YNiPtB2C (Cmme)

This crystal was modelled from YPt2B2C (I4/mmm) by making a 1 + 1 superlattice of Pt and Ni (110) planes.

Method
The geometry is from r2SCAN (our DFT code, 500 eV cutoff) under symmetry constraints. Single-point runs followed with the hybrid HISS+SOC (our DFT code). Values from the hybrid HSE06 (our DFT code) and the machine-learned potential MACE-MPA-0 follow a separate relaxation.

Computing times, on virtual CPUs of a shared AMD EPYC server
Method | k-points | One run
r2SCAN (our DFT code) | 7×7×7 | 88 s on 1 CPU
r2SCAN (VASP) | 7×7×7 | not given
MN12-L (VASP) | 7×7×7 | not given
r2SCAN+rVV10 (our DFT code) | 7×7×7 | 90 s on 2 CPUs
HISS+SOC (our DFT code) | 7×7×7 | 7.7 min on 16 CPUs
HSE06 (our DFT code) | 7×7×7 | 82 s on 8 CPUs
MACE-MPA-0 | n/a | under 1 s on 1 CPU
PBEsol+DMFT (w2dynamics) | 6×8×8 | not given
One run is the wall time to compute the 12-atom cell from scratch, at fixed geometry with those k-points, plus any analysis of its bands, orbitals and charges, which differs between methods. DMFT's k-points and times are for primitive cells, which can have fewer atoms, and one run covers its bands and all the iterations of its loop.

The properties listed below are for a state with no moment on Ni. The formation energy's elemental references include diamond-cubic C. HSE06 tends to make a metal's bands too wide and its moments too large, so a GGA is often nearer to measurement. HISS+SOC tends to make a metal's bands too wide and its moments too large, so a GGA is often nearer to measurement. HISS is a doubly range-separated hybrid on PBE, with exact exchange only at middle range. The density of states is a broadened average over interpolated bands, and can be 20% or more from the value at the Fermi level itself.

Structure
The crystal is orthorhombic, Cmme (No. 67), with a = 5.209 Å, b = 10.611 Å, c = 5.121 Å. Its sites are B 8m (0, 0.1102, 0.229); C 4g (0, 1/4, 0.245); Y 4g (0, 3/4, 0.249); Ni 4a (1/4, 0, 0); Pt 4b (1/4, 0, 1/2).

Properties
Formation energy (eV/atom): r2SCAN gives −0.660, HSE06 gives −0.624, MACE-MPA-0 gives −0.599
Volume per atom (Å³): r2SCAN gives 11.79, HSE06 gives 11.70, MACE-MPA-0 gives 11.92
Bulk modulus (GPa): MACE-MPA-0 gives 181
Density of states within 0.4 eV of E_F (states/eV per atom): r2SCAN gives 0.36, HSE06 gives 0.30, HISS+SOC gives 0.29

It has no band gap in r2SCAN. It has none in HISS+SOC or HSE06 either. Dynamical mean-field theory (PBEsol+DMFT in w2dynamics; U = 8.5 eV and J = 0.93 eV on Ni d) describes the paramagnet at 600 K. Such results depend on U and J. The paramagnet is a Fermi liquid. It has a mass enhancement of 1.1 and no large unscreened d moment.

Stability
At 0 K, PBEsol in our DFT code finds no imaginary vibration at the zone centre.